Relaxed structures from a DFT study of interstitial C in Al2O3 (R-3c)

They can include metastable forms and reference structures, such as a clean host or a free molecule. Learned potentials proposed many of the starting structures, and made any amorphous part.

A periodic cell (Al32CO48, charge +2), relaxed in r2SCAN:
81
Lattice="-4.7595 -8.2436 0 -9.5189 0 0 -4.7595 -2.7479 -8.6638" pbc="T T T"
Al -11.789 -4.256 -8.567
Al -14.277 -8.244 -8.43
Al -9.535 -8.232 -8.423
Al -7.158 -4.168 -8.431
O -13.389 -4.433 -7.667
O -13.412 -9.648 -7.588
O -8.476 -9.465 -7.616
O -11.2 -8.41 -7.568
O -15.878 -8.325 -7.555
O -13.537 -6.809 -7.589
O -8.773 -6.757 -7.594
O -10.943 -5.554 -7.614
O -6.188 -5.49 -7.588
O -8.815 -4.245 -7.595
O -11.301 -2.697 -7.549
O -6.585 -2.741 -7.323
Al -13.306 -2.848 -7.054
Al -11.894 -6.876 -6.752
Al -7.141 -6.823 -6.747
Al -9.569 -2.8 -6.724
C -5.527 -2.808 -6.413
Al -14.265 -5.557 -6.31
Al -9.527 -5.508 -6.27
Al -12.108 -9.558 -6.238
Al -16.55 -9.431 -6.178
O -10.43 -9.902 -5.462
O -5.62 -3.955 -5.496
O -14.985 -9.701 -5.393
O -12.672 -8.091 -5.396
O -7.891 -8.083 -5.392
O -10.453 -6.892 -5.432
O -15.213 -6.845 -5.401
O -12.643 -5.584 -5.424
O -7.886 -5.593 -5.417
O -10.269 -4.025 -5.427
O -12.72 -2.684 -5.365
O -8.143 -2.737 -5.373
Al -14.292 -8.206 -4.524
Al -9.513 -8.188 -4.54
Al -11.872 -4.133 -4.549
Al -7.241 -4.114 -4.536
Al -11.916 -6.861 -4.093
Al -7.144 -6.845 -4.079
Al -9.535 -2.729 -4.07
Al -4.735 -2.738 -4.043
O -10.974 -8.261 -3.289
O -11.173 -5.388 -3.258
O -6.407 -5.369 -3.26
O -3.844 -4.119 -3.284
O -6.401 -2.873 -3.27
O -4.034 -1.239 -3.274
O -6.228 -8.227 -3.235
O -13.554 -6.972 -3.228
O -8.793 -6.971 -3.231
O -8.615 -4.123 -3.246
O -11.16 -2.855 -3.227
O -8.804 -1.244 -3.233
Al -7.144 -1.386 -2.469
Al -9.53 -5.489 -2.41
Al -4.75 -5.489 -2.409
Al -2.366 -1.365 -2.404
Al -14.272 -8.242 -1.902
Al -9.503 -8.239 -1.914
Al -11.887 -4.115 -1.933
Al -7.124 -4.139 -1.94
O -7.849 -2.662 -1.154
O -12.615 -8.362 -1.061
O -10.248 -6.772 -1.078
O -12.819 -5.474 -1.122
O -8.07 -5.491 -1.098
O -5.484 -4.256 -1.088
O -10.249 -4.248 -1.089
O -3.099 -2.635 -1.098
O -5.645 -1.399 -1.117
O -7.846 -8.356 -1.044
O -5.491 -6.787 -1.025
O -10.429 -1.358 -1.037
Al -11.885 -6.814 -0.287
Al -7.17 -6.824 -0.27
Al -9.494 -2.783 -0.29
Al -4.721 -2.786 -0.252

A periodic cell (Al32CO48, charge +1, atomic moments summing to 0.7 μB), relaxed in r2SCAN:
81
Lattice="-4.7595 -8.2436 0 -9.5189 0 0 -4.7595 -2.7479 -8.6638" pbc="T T T"
Al -14.273 -8.267 -8.377
Al -9.514 -8.252 -8.413
Al -7.163 -4.132 -8.43
Al -11.849 -4.015 -8.348
O -13.531 -4.257 -7.656
O -13.347 -9.627 -7.552
O -8.592 -9.626 -7.598
O -11.156 -8.359 -7.575
O -15.941 -8.349 -7.58
O -8.801 -6.75 -7.57
O -13.543 -6.744 -7.614
O -11.017 -5.485 -7.625
O -6.227 -5.487 -7.587
O -8.813 -4.231 -7.574
O -6.414 -2.656 -7.584
O -11.142 -2.594 -7.555
Al -11.889 -6.864 -6.754
Al -4.758 -2.751 -6.762
Al -7.145 -6.861 -6.743
Al -9.495 -2.739 -6.717
Al -16.674 -9.584 -6.266
Al -14.259 -5.49 -6.273
Al -11.897 -9.603 -6.244
Al -9.511 -5.471 -6.231
O -12.611 -8.085 -5.455
O -5.467 -4.006 -5.457
O -12.831 -2.741 -5.461
O -10.25 -9.727 -5.419
O -15.017 -9.627 -5.449
O -7.876 -8.117 -5.416
O -15.201 -6.839 -5.448
O -10.429 -6.843 -5.417
O -12.61 -5.577 -5.44
O -7.858 -5.593 -5.405
O -10.242 -3.963 -5.393
O -8.075 -2.728 -5.38
Al -9.52 -8.24 -4.578
Al -14.248 -8.124 -4.598
Al -11.907 -4.095 -4.584
Al -7.094 -4.109 -4.627
Al -7.141 -6.876 -4.091
Al -11.874 -6.839 -4.114
Al -4.745 -2.75 -4.108
Al -9.681 -2.478 -4.136
O -13.519 -9.28 -3.331
O -10.972 -8.23 -3.265
O -13.506 -6.918 -3.273
O -6.298 -5.447 -3.265
O -3.84 -4.124 -3.261
O -6.408 -2.904 -3.283
O -11.321 -2.784 -3.32
O -6.225 -8.224 -3.248
O -8.786 -7.03 -3.235
O -11.146 -5.362 -3.246
O -4.07 -1.271 -3.239
O -8.413 -4.471 -3.148
C -8.913 -3.28 -2.646
Al -7.14 -1.363 -2.504
Al -4.675 -5.515 -2.416
Al -2.416 -1.345 -2.408
Al -9.574 -5.651 -2.33
Al -9.539 -8.309 -1.925
Al -14.279 -8.234 -1.942
Al -6.988 -4.371 -1.928
Al -11.908 -4.102 -1.946
O -8.114 -2.873 -1.485
O -12.624 -8.416 -1.072
O -7.891 -8.383 -1.068
O -10.258 -6.833 -1.064
O -5.477 -6.773 -1.075
O -12.811 -5.504 -1.091
O -5.452 -4.258 -1.063
O -3.127 -2.643 -1.071
O -10.448 -1.394 -1.115
O -5.767 -1.445 -1.093
O -8.051 -5.572 -1.024
O -10.307 -4.32 -1.029
Al -11.909 -6.86 -0.246
Al -7.125 -6.914 -0.209
Al -9.609 -2.785 -0.229
Al -4.765 -2.763 -0.224

A periodic cell (Al32CO48, charge +2), relaxed in r2SCAN:
81
Lattice="-4.7595 -8.2436 0 -9.5189 0 0 -4.7595 -2.7479 -8.6638" pbc="T T T"
Al -14.265 -8.212 -8.416
Al -9.507 -8.248 -8.416
Al -7.157 -4.108 -8.416
Al -11.897 -4.108 -8.048
O -13.352 -9.597 -7.585
O -8.599 -9.629 -7.564
O -15.921 -8.335 -7.575
O -11.163 -8.347 -7.585
O -8.785 -6.753 -7.575
O -13.525 -6.736 -7.564
O -6.224 -5.481 -7.575
O -8.806 -4.205 -7.564
O -6.415 -2.624 -7.585
O -10.95 -5.507 -7.516
O -13.582 -4.229 -7.516
O -11.159 -2.589 -7.517
Al -11.876 -6.885 -6.713
Al -7.137 -6.856 -6.741
Al -9.502 -2.703 -6.714
Al -4.793 -2.737 -6.713
Al -11.896 -9.604 -6.357
Al -16.666 -9.59 -6.227
Al -14.283 -5.498 -6.227
Al -9.499 -5.481 -6.227
O -15.021 -9.721 -5.427
O -7.865 -8.114 -5.409
O -15.203 -6.858 -5.409
O -10.435 -6.84 -5.427
O -12.622 -5.601 -5.4
O -7.862 -5.597 -5.409
O -10.242 -3.99 -5.4
O -5.473 -4.008 -5.427
O -12.826 -2.734 -5.4
O -10.313 -9.702 -5.348
O -12.604 -8.186 -5.347
O -8.013 -2.683 -5.348
Al -14.332 -8.234 -4.591
Al -9.491 -8.181 -4.591
Al -7.106 -4.155 -4.592
Al -11.897 -4.109 -4.541
Al -7.137 -6.856 -4.07
Al -11.89 -6.777 -4.085
Al -9.589 -2.769 -4.086
Al -4.691 -2.779 -4.086
Al -7.138 -1.361 -3.518
O -10.918 -8.123 -3.325
O -6.343 -2.95 -3.326
O -8.91 -1.253 -3.325
O -6.243 -8.228 -3.238
O -13.522 -7.002 -3.223
O -8.772 -6.945 -3.238
O -6.397 -5.396 -3.238
O -11.145 -5.341 -3.234
O -8.577 -4.069 -3.223
O -3.821 -4.143 -3.234
O -11.205 -2.841 -3.234
O -4.071 -1.253 -3.223
Al -9.5 -5.459 -2.398
Al -4.746 -5.509 -2.397
Al -2.406 -1.357 -2.397
Al -14.295 -8.258 -1.952
Al -9.531 -8.2 -1.952
Al -7.103 -4.111 -1.953
Al -11.897 -4.109 -1.896
C -7.137 -1.362 -1.586
O -7.897 -8.349 -1.078
O -5.465 -6.768 -1.078
O -10.251 -6.747 -1.077
O -12.809 -5.511 -1.068
O -8.05 -5.452 -1.078
O -10.226 -4.198 -1.068
O -5.485 -4.215 -1.077
O -3.136 -2.617 -1.068
O -10.435 -1.365 -1.077
O -12.61 -8.48 -0.969
O -7.755 -2.541 -0.969
O -5.805 -1.307 -0.969
Al -7.137 -6.857 -0.288
Al -11.863 -6.833 -0.196
Al -4.754 -2.775 -0.196
Al -9.553 -2.717 -0.195

A periodic cell (Al32CO48, charge +4), relaxed in r2SCAN:
81
Lattice="-4.7595 -8.2436 0 -9.5189 0 0 -4.7595 -2.7479 -8.6638" pbc="T T T"
Al -9.489 -8.258 -8.436
Al -14.265 -8.193 -8.436
Al -7.175 -4.118 -8.436
O -13.352 -9.584 -7.63
O -8.599 -9.641 -7.562
O -11.151 -8.353 -7.63
O -15.912 -8.341 -7.573
O -8.795 -6.757 -7.573
O -13.514 -6.729 -7.562
O -6.223 -5.47 -7.573
O -8.816 -4.197 -7.561
O -6.427 -2.63 -7.63
O -10.972 -5.492 -7.523
O -13.557 -4.217 -7.523
O -11.16 -2.614 -7.523
Al -11.856 -6.915 -6.767
Al -7.137 -6.857 -6.754
Al -11.896 -4.107 -6.847
Al -9.486 -2.67 -6.767
Al -4.828 -2.741 -6.767
Al -11.897 -9.604 -6.503
Al -16.641 -9.549 -6.24
Al -14.331 -5.497 -6.24
Al -9.476 -5.523 -6.241
O -12.581 -5.492 -5.476
O -10.359 -4.012 -5.477
O -12.75 -2.825 -5.476
O -14.996 -9.731 -5.418
O -10.356 -9.703 -5.36
O -12.582 -8.225 -5.36
O -7.865 -8.117 -5.418
O -15.202 -6.856 -5.418
O -10.456 -6.856 -5.418
O -7.864 -5.598 -5.418
O -5.478 -3.983 -5.418
O -7.991 -2.646 -5.361
Al -14.331 -8.216 -4.595
Al -9.477 -8.191 -4.596
Al -7.123 -4.163 -4.596
Al -11.896 -4.108 -4.333
Al -7.137 -6.856 -4.082
Al -11.855 -6.798 -4.069
Al -4.727 -2.799 -4.069
Al -9.587 -2.728 -4.068
Al -7.137 -1.36 -3.989
O -10.972 -8.22 -3.313
O -6.223 -8.242 -3.263
O -13.513 -6.981 -3.275
O -8.794 -6.955 -3.263
O -6.394 -5.371 -3.263
O -8.6 -4.072 -3.275
O -6.401 -2.853 -3.313
O -8.798 -1.251 -3.313
O -4.058 -1.271 -3.274
O -11.152 -5.358 -3.206
O -3.832 -4.128 -3.206
O -11.185 -2.838 -3.206
Al -9.49 -5.455 -2.4
Al -4.747 -5.52 -2.4
Al -2.415 -1.351 -2.4
Al -14.292 -8.281 -1.998
Al -9.553 -8.19 -1.998
Al -7.085 -4.098 -1.999
Al -11.897 -4.108 -1.788
O -12.545 -8.481 -1.086
O -7.917 -8.356 -1.119
O -10.252 -6.755 -1.086
O -5.45 -6.784 -1.12
O -12.803 -5.534 -1.053
O -8.044 -5.431 -1.119
O -10.209 -4.182 -1.053
O -5.492 -4.212 -1.086
O -3.159 -2.611 -1.053
O -7.786 -2.483 -1.086
O -10.427 -1.361 -1.086
C -7.137 -1.361 -1.086
O -5.84 -1.361 -1.086
Al -7.137 -6.857 -0.384
Al -11.844 -6.868 -0.175
Al -4.794 -2.775 -0.175
Al -9.533 -2.683 -0.174

A periodic cell (Al76CO114, charge +2), relaxed in r2SCAN:
191
Lattice="7.1392 9.6176 4.3319 11.8987 -1.3739 -4.3319 -4.7595 10.9915 -4.3319" pbc="T T T"
O 7.849 8.135 -7.58
O 5.472 9.732 -7.582
O 8.061 10.982 -7.579
Al 7.123 9.617 -6.741
Al 7.108 6.87 -6.27
Al 4.764 11.007 -6.253
Al 9.508 10.993 -6.261
O 8.761 6.743 -5.459
O 8.792 4.232 -5.415
O 6.206 5.491 -5.419
O 11.022 5.542 -5.351
O 4.029 6.758 -5.407
O 11.183 8.29 -5.35
O 1.649 8.355 -5.405
O 6.401 8.36 -5.416
O 3.84 9.621 -5.408
O 8.589 9.623 -5.418
O 1.661 10.888 -5.391
O 6.408 10.889 -5.413
O 11.163 10.876 -5.415
O 4.041 12.497 -5.413
O 8.788 12.482 -5.413
O 10.965 13.744 -5.412
O 6.231 13.773 -5.411
O 8.779 15.024 -5.418
Al 7.115 4.115 -4.575
Al 11.934 4.066 -4.613
Al -0.003 8.244 -4.584
Al 4.759 8.243 -4.568
Al 9.449 8.238 -4.612
Al 2.39 12.382 -4.572
Al 7.138 12.374 -4.57
Al 11.901 12.388 -4.575
Al 9.524 16.444 -4.521
Al 11.894 1.351 -4.09
Al 4.759 5.49 -4.094
Al 9.447 5.45 -4.117
Al -2.398 9.618 -4.076
Al 2.385 9.631 -4.076
Al 7.118 9.631 -4.09
Al 11.891 9.7 -4.118
Al 9.518 13.718 -4.082
Al 4.767 13.752 -4.089
Al 11.88 17.864 -4.089
Al 11.896 6.87 -3.517
O 12.69 5.281 -3.35
O 12.631 2.834 -3.255
O 5.68 4.118 -3.252
O 3.117 5.368 -3.26
O 7.841 5.385 -3.253
O 10.123 6.976 -3.35
O 8.033 8.251 -3.255
O 12.874 8.352 -3.349
O 12.637 11.124 -3.253
O 0.927 12.384 -3.26
O 12.621 13.629 -3.252
O 5.497 15.25 -3.254
O 14.985 15.223 -3.26
O 10.218 17.747 -3.254
O 8.059 0.009 -3.241
O 10.248 1.27 -3.246
O 7.88 2.872 -3.248
O 10.456 4.156 -3.228
O 0.731 6.983 -3.247
O 5.474 6.982 -3.246
O -1.462 8.238 -3.247
O 3.281 8.246 -3.229
O 0.722 9.51 -3.247
O 5.476 9.509 -3.247
O 10.266 9.474 -3.228
O -1.646 11.087 -3.229
O 3.116 11.116 -3.249
O 7.871 11.096 -3.247
O 10.442 12.346 -3.248
O 5.688 12.375 -3.249
O -1.649 13.617 -3.246
O 3.117 13.644 -3.25
O 7.872 13.623 -3.241
O 10.238 15.212 -3.237
O 8.073 16.455 -3.173
O 12.798 16.489 -3.25
Al 14.284 2.733 -2.408
Al 4.766 2.752 -2.405
Al 9.529 2.758 -2.401
Al 2.389 6.837 -2.427
Al -2.417 6.876 -2.427
Al 7.119 6.87 -2.408
Al 0.02 11.018 -2.427
Al 4.763 11.003 -2.409
Al 9.518 10.975 -2.401
Al 14.284 11.007 -2.408
Al 2.369 15.119 -2.405
Al 7.13 15.072 -2.37
Al 11.895 15.104 -2.405
Al 9.555 19.25 -2.37
Al 11.924 4.112 -1.964
Al -0.003 8.244 -2.017
Al 9.494 8.224 -1.964
Al 14.27 8.273 -1.964
Al 4.766 0.017 -1.879
Al 2.391 4.097 -1.939
Al 7.143 4.125 -1.926
Al 4.761 8.25 -1.929
Al 2.391 12.39 -1.938
Al 7.146 12.351 -1.922
Al 11.895 12.358 -1.926
Al 16.658 12.358 -1.929
Al -0.009 16.492 -1.926
Al 4.738 16.488 -1.879
Al 9.525 16.471 -1.879
C 11.896 6.869 -1.589
O 4.027 1.487 -1.075
O 1.454 2.74 -1.084
O 6.224 2.754 -1.087
O -0.734 4.003 -1.086
O 4.036 4.006 -1.087
O 8.808 4.04 -1.082
O 1.674 5.592 -1.127
O 6.416 5.612 -1.08
O 15.891 5.611 -1.082
O 3.833 6.875 -1.083
O 8.617 6.866 -1.086
O 6.412 8.129 -1.081
O 15.89 8.13 -1.079
O 4.035 9.731 -1.086
O 8.808 9.698 -1.079
O 13.532 9.711 -1.085
O 1.455 11.022 -1.127
O 6.221 10.986 -1.082
O 10.989 10.959 -1.082
O 15.728 10.989 -1.081
O 8.797 12.232 -1.081
O 13.547 12.245 -1.08
O 4.035 12.257 -1.084
O 6.407 13.845 -1.076
O 11.168 13.84 -1.087
O 1.648 13.86 -1.087
O 3.834 15.112 -1.075
O 8.594 15.098 -1.059
O 1.638 16.381 -1.087
O 6.407 16.375 -1.073
O 4.015 17.981 -1.059
O 6.214 19.236 -1.073
O 11.275 5.693 -0.971
O 13.226 6.92 -0.971
O 11.187 7.996 -0.971
O 1.584 8.151 -1.018
Al 2.405 9.679 -0.28
Al 2.376 1.376 -0.237
Al 4.774 5.48 -0.244
Al 9.474 5.51 -0.189
Al 7.143 9.612 -0.238
Al 11.93 9.647 -0.189
Al 16.648 9.615 -0.238
Al 4.755 13.738 -0.236
Al 9.523 13.72 -0.24
Al 2.357 17.865 -0.24
Al 4.761 2.753 0.239
Al 2.451 6.833 0.214
Al 4.777 11.001 0.242
Al 9.522 10.977 0.243
Al 2.371 15.114 0.238
Al 7.117 6.879 0.25
Al 14.294 11.004 0.25
Al 7.144 15.1 0.256
Al 11.896 6.87 0.617
O 5.489 4.236 1.08
O 3.311 5.475 1.079
O 8.05 5.509 1.095
O 5.467 6.765 1.083
O 3.067 8.353 1.104
O 7.857 8.351 1.091
O 5.67 9.616 1.085
O 10.454 9.596 1.078
O 3.124 10.898 1.077
O 7.869 10.867 1.082
O 12.64 10.881 1.095
O 5.492 12.484 1.084
O 10.254 12.459 1.082
O 3.306 13.749 1.086
O 8.064 13.724 1.083
O 5.496 15.016 1.103
O 10.21 6.762 1.159
O 12.645 8.384 1.159
Al 4.741 8.25 1.931
Al 7.143 12.354 1.923
Al 9.484 8.27 1.962
Al 7.118 9.617 2.41
O 6.191 8.246 3.251
O 8.782 9.509 3.256
O 6.399 11.1 3.25

A periodic cell (Al76CO114, charge +4), relaxed in r2SCAN:
191
Lattice="7.1392 9.6176 4.3319 11.8987 -1.3739 -4.3319 -4.7595 10.9915 -4.3319" pbc="T T T"
O 7.835 8.133 -7.577
O 5.463 9.731 -7.581
O 8.072 10.968 -7.586
Al 7.114 9.618 -6.739
Al 7.104 6.877 -6.263
Al 4.773 11.014 -6.256
Al 9.504 10.983 -6.259
O 8.822 4.246 -5.413
O 6.211 5.494 -5.42
O 8.78 6.741 -5.445
O 4.02 6.755 -5.408
O 6.396 8.36 -5.411
O 3.81 9.601 -5.418
O 8.593 9.612 -5.422
O 11.162 10.844 -5.413
O 1.675 10.881 -5.387
O 6.406 10.885 -5.414
O 4.049 12.501 -5.414
O 8.79 12.476 -5.421
O 10.964 13.734 -5.412
O 6.24 13.786 -5.415
O 8.771 15.024 -5.415
O 11.077 5.587 -5.309
O 11.197 8.221 -5.309
Al 7.122 4.121 -4.576
Al 11.941 4.055 -4.595
Al 4.755 8.235 -4.571
Al 9.437 8.239 -4.594
Al 2.401 12.402 -4.571
Al 7.139 12.371 -4.577
Al 11.904 12.379 -4.576
Al 9.505 16.436 -4.51
Al -0.001 8.243 -4.443
Al 11.902 1.346 -4.09
Al 4.762 5.485 -4.097
Al 9.452 5.457 -4.079
Al -2.448 9.616 -4.074
Al 7.111 9.627 -4.09
Al 2.411 9.676 -4.074
Al 11.896 9.693 -4.079
Al 9.526 13.702 -4.089
Al 4.768 13.761 -4.094
Al 11.873 17.859 -4.094
Al 11.897 6.87 -3.935
O 7.89 2.883 -3.252
O 12.647 2.85 -3.264
O 5.688 4.125 -3.253
O 3.117 5.358 -3.259
O 12.663 5.372 -3.294
O 10.217 6.955 -3.294
O 8.041 8.23 -3.263
O 12.812 8.282 -3.294
O 5.46 9.507 -3.254
O 10.448 12.334 -3.252
O 0.938 12.387 -3.259
O 12.624 13.619 -3.253
O 3.12 13.655 -3.25
O 14.979 15.229 -3.258
O 5.499 15.265 -3.262
O 12.79 16.485 -3.25
O 10.205 17.74 -3.262
O 8.073 0.027 -3.247
O 10.261 1.272 -3.247
O 10.47 4.15 -3.237
O 7.843 5.393 -3.249
O 0.729 6.977 -3.249
O 5.455 6.986 -3.243
O -1.463 8.244 -3.249
O 3.236 8.246 -3.248
O 0.73 9.509 -3.249
O 10.256 9.466 -3.237
O -1.622 11.046 -3.249
O 3.124 11.13 -3.245
O 7.868 11.085 -3.247
O 12.645 11.118 -3.249
O 5.693 12.385 -3.249
O -1.641 13.598 -3.243
O 7.883 13.602 -3.247
O 10.236 15.201 -3.236
O 8.05 16.448 -3.205
Al 7.138 17.861 -2.563
Al 14.295 2.719 -2.407
Al 4.774 2.768 -2.41
Al 9.538 2.76 -2.404
Al 2.41 6.812 -2.424
Al -2.447 6.87 -2.424
Al 7.103 6.868 -2.406
Al 0.032 11.048 -2.424
Al 4.77 11.011 -2.407
Al 9.518 10.968 -2.404
Al 14.292 11.022 -2.406
Al 7.137 15.033 -2.419
Al 2.353 15.117 -2.41
Al 11.907 15.09 -2.411
Al 9.587 19.275 -2.419
Al -0.002 8.243 -2.054
Al 11.945 4.106 -1.989
Al 9.48 8.21 -1.989
Al 14.267 8.293 -1.99
Al 4.805 0.062 -1.904
Al 2.389 4.088 -1.931
Al 7.153 4.131 -1.921
Al 4.757 8.259 -1.927
Al 7.149 12.341 -1.925
Al 11.898 12.348 -1.921
Al 2.401 12.391 -1.931
Al 16.67 12.358 -1.928
Al 9.547 16.416 -1.904
Al -0.017 16.495 -1.921
Al 4.681 16.496 -1.904
O 6.438 16.51 -1.188
O 8.657 17.93 -1.189
O 6.318 19.142 -1.189
O 4.037 1.479 -1.076
O 1.458 2.734 -1.079
O 6.227 2.758 -1.09
O -0.725 4.011 -1.09
O 4.032 4.007 -1.087
O 8.823 4.055 -1.082
O 1.669 5.608 -1.113
O 6.41 5.619 -1.08
O 15.872 5.615 -1.082
O 11.249 5.749 -1.084
O 3.808 6.892 -1.081
O 8.623 6.873 -1.083
C 11.897 6.87 -1.084
O 13.192 6.869 -1.084
O 11.251 7.991 -1.084
O 6.407 8.132 -1.089
O 15.876 8.13 -1.083
O 4.026 9.733 -1.09
O 8.817 9.685 -1.083
O 13.537 9.703 -1.083
O 10.997 10.939 -1.082
O 1.445 11.008 -1.113
O 6.221 10.991 -1.082
O 15.735 10.993 -1.089
O 8.799 12.225 -1.082
O 13.557 12.247 -1.08
O 4.04 12.262 -1.079
O 11.171 13.836 -1.09
O 1.651 13.855 -1.088
O 6.407 13.882 -1.087
O 3.838 15.123 -1.076
O 8.583 15.09 -1.055
O 1.635 16.38 -1.089
O 4.015 17.994 -1.055
O 1.519 8.174 -0.977
Al 2.413 9.689 -0.263
Al 2.387 1.376 -0.239
Al 4.766 5.483 -0.244
Al 9.479 5.532 -0.178
Al 7.142 9.614 -0.245
Al 11.948 9.632 -0.178
Al 16.652 9.616 -0.245
Al 4.752 13.746 -0.24
Al 9.538 13.701 -0.239
Al 2.336 17.863 -0.239
Al 4.765 2.757 0.236
Al 7.101 6.88 0.243
Al 4.779 11.01 0.242
Al 9.532 10.971 0.238
Al 14.305 11.018 0.243
Al 2.367 15.115 0.236
Al 2.444 6.832 0.253
Al 7.172 15.056 0.257
O 5.48 4.239 1.079
O 3.304 5.471 1.083
O 8.045 5.517 1.097
O 5.455 6.766 1.08
O 10.217 6.786 1.127
O 3.067 8.367 1.095
O 7.836 8.353 1.085
O 12.665 8.367 1.127
O 5.664 9.625 1.085
O 10.469 9.586 1.07
O 3.104 10.902 1.068
O 7.877 10.858 1.083
O 12.652 10.883 1.096
O 5.501 12.499 1.078
O 10.263 12.452 1.082
O 8.075 13.712 1.087
O 3.32 13.764 1.089
O 5.52 15.056 1.083
Al 4.737 8.255 1.928
Al 9.448 8.284 1.913
Al 7.148 12.345 1.925
Al 7.111 9.619 2.408
O 6.185 8.249 3.25
O 8.816 9.492 3.246
O 6.406 11.099 3.25

A periodic cell (Al76CO114), relaxed in r2SCAN:
191
Lattice="7.1392 9.6176 4.3319 11.8987 -1.3739 -4.3319 -4.7595 10.9915 -4.3319" pbc="T T T"
O 7.86 8.134 -7.581
O 5.491 9.729 -7.58
O 8.061 10.995 -7.579
Al 7.14 9.623 -6.737
Al 7.108 6.879 -6.255
Al 4.765 10.989 -6.259
Al 9.517 10.997 -6.259
O 8.753 4.234 -5.412
O 6.201 5.493 -5.412
O 10.831 5.584 -5.365
O 4.024 6.762 -5.413
O 8.723 6.792 -5.399
O 1.653 8.368 -5.431
O 6.397 8.368 -5.416
O 11.159 8.359 -5.413
O 3.84 9.624 -5.42
O 8.592 9.627 -5.413
O 1.656 10.878 -5.416
O 6.411 10.884 -5.413
O 11.168 10.88 -5.418
O 4.045 12.471 -5.406
O 8.788 12.486 -5.424
O 6.224 13.745 -5.416
O 10.982 13.727 -5.391
O 8.793 15.005 -5.415
Al 7.116 4.11 -4.571
Al -0.005 8.248 -4.591
Al 4.758 8.252 -4.579
Al 9.504 8.259 -4.57
Al 2.402 12.352 -4.563
Al 7.141 12.367 -4.571
Al 11.901 12.357 -4.566
Al 9.523 16.49 -4.566
Al 11.653 4.175 -4.493
Al 11.894 1.369 -4.105
Al 4.754 5.493 -4.089
Al 9.43 5.554 -4.079
Al -2.387 9.612 -4.086
Al 2.369 9.635 -4.105
Al 7.132 9.624 -4.09
Al 11.894 9.612 -4.093
Al 4.762 13.74 -4.08
Al 9.524 13.736 -4.086
Al 11.898 17.863 -4.086
O 8.064 -0.003 -3.25
O 12.623 2.891 -3.285
O 5.688 4.111 -3.256
O 3.097 5.387 -3.256
O 0.739 7.052 -3.341
O 12.814 8.235 -3.251
O 3.313 8.278 -3.27
O 0.723 9.521 -3.252
O 10.242 9.509 -3.251
O 7.869 11.105 -3.252
O 12.625 11.095 -3.25
O -1.647 13.633 -3.26
O 10.248 1.26 -3.239
O 7.865 2.854 -3.248
O 10.361 4.151 -3.21
O 7.831 5.391 -3.234
O 12.559 5.403 -3.224
O 5.479 6.985 -3.249
O 10.212 7.001 -3.228
O -1.473 8.247 -3.243
O 8.043 8.255 -3.237
O 5.489 9.51 -3.245
O -1.655 11.101 -3.245
O 3.114 11.1 -3.247
O 0.931 12.36 -3.242
O 5.685 12.367 -3.246
O 10.441 12.359 -3.246
O 3.119 13.619 -3.235
O 7.87 13.629 -3.248
O 12.628 13.621 -3.241
O 5.49 15.221 -3.243
O 10.246 15.224 -3.246
O 14.997 15.225 -3.242
O 8.062 16.484 -3.246
O 12.814 16.487 -3.243
O 10.247 17.748 -3.249
Al 2.394 6.946 -2.49
Al 4.835 2.705 -2.405
Al 9.501 2.735 -2.389
Al 14.292 2.75 -2.404
Al -2.408 6.88 -2.393
Al 7.121 6.878 -2.393
Al 11.869 6.889 -2.39
Al -0.002 10.991 -2.405
Al 4.762 10.993 -2.403
Al 9.518 10.988 -2.41
Al 14.272 10.981 -2.41
Al 2.391 15.104 -2.398
Al 7.137 15.113 -2.395
Al 11.893 15.107 -2.403
Al 9.524 19.234 -2.411
Al 2.517 3.93 -1.965
Al 4.762 -0.021 -1.926
Al 7.141 4.123 -1.914
Al 11.897 4.142 -1.89
Al -0.023 8.24 -1.921
Al 4.765 8.247 -1.924
Al 9.504 8.244 -1.92
Al 14.277 8.24 -1.921
Al 2.381 12.359 -1.918
Al 7.14 12.362 -1.923
Al 11.893 12.357 -1.924
Al 16.635 12.359 -1.921
Al 0.02 16.478 -1.897
Al 4.759 16.481 -1.916
Al 9.515 16.49 -1.926
O 0.896 5.709 -1.535
O 4.048 1.456 -1.078
O 1.45 2.672 -1.11
O 6.269 2.711 -1.087
O 4.163 3.936 -1.099
O 8.783 4.006 -1.068
O 6.41 5.607 -1.073
O 11.155 5.613 -1.059
O 15.941 5.611 -1.063
O 3.833 6.852 -1.104
O 8.587 6.869 -1.073
O 13.352 6.867 -1.079
O 1.643 8.108 -1.096
O 6.405 8.132 -1.077
O 11.161 8.131 -1.078
O 15.929 8.13 -1.08
O 4.025 9.72 -1.08
O 8.785 9.723 -1.081
O 13.547 9.719 -1.086
O 1.456 10.985 -1.08
O 6.216 10.987 -1.081
O 10.98 10.974 -1.088
O 15.721 10.979 -1.084
O 4.03 12.247 -1.077
O 8.801 12.237 -1.099
O 13.54 12.24 -1.083
O 1.656 13.844 -1.073
O 6.41 13.847 -1.08
O 11.163 13.845 -1.084
O 3.842 15.107 -1.07
O 8.596 15.112 -1.087
O 1.66 16.371 -1.069
O 6.404 16.369 -1.084
O 4.029 17.966 -1.076
O 6.212 19.228 -1.084
O -0.798 3.98 -1.037
C 1.952 5.357 -0.827
Al 9.508 13.732 -0.26
Al 2.388 1.349 -0.236
Al 4.76 5.476 -0.231
Al 9.508 5.494 -0.226
Al 2.369 9.601 -0.247
Al 7.136 9.614 -0.234
Al 11.902 9.607 -0.242
Al 16.657 9.613 -0.24
Al 4.766 13.734 -0.234
Al 2.381 17.86 -0.234
Al 4.787 2.734 0.243
Al 4.754 10.986 0.244
Al 9.521 10.969 0.23
Al 14.286 10.982 0.235
Al 2.379 15.109 0.249
Al 7.137 6.863 0.251
Al 11.894 6.863 0.251
Al 7.157 15.101 0.267
Al 2.383 6.861 0.363
O 8.085 13.651 1.015
O 5.516 4.217 1.093
O 8.063 5.492 1.094
O 5.5 6.76 1.091
O 10.244 6.755 1.092
O 7.867 8.348 1.087
O 12.629 8.345 1.083
O 3.111 8.354 1.101
O 5.678 9.613 1.085
O 10.444 9.606 1.081
O 3.103 10.87 1.081
O 7.869 10.862 1.077
O 12.646 10.852 1.078
O 10.311 12.428 1.063
O 5.482 12.472 1.085
O 3.301 13.735 1.088
O 5.5 15.004 1.108
O 3.383 5.499 1.184
Al 4.771 8.239 1.938
Al 9.516 8.238 1.928
Al 7.137 12.354 1.915
Al 7.141 9.612 2.409
O 6.401 11.09 3.247
O 6.22 8.24 3.255
O 8.79 9.489 3.252
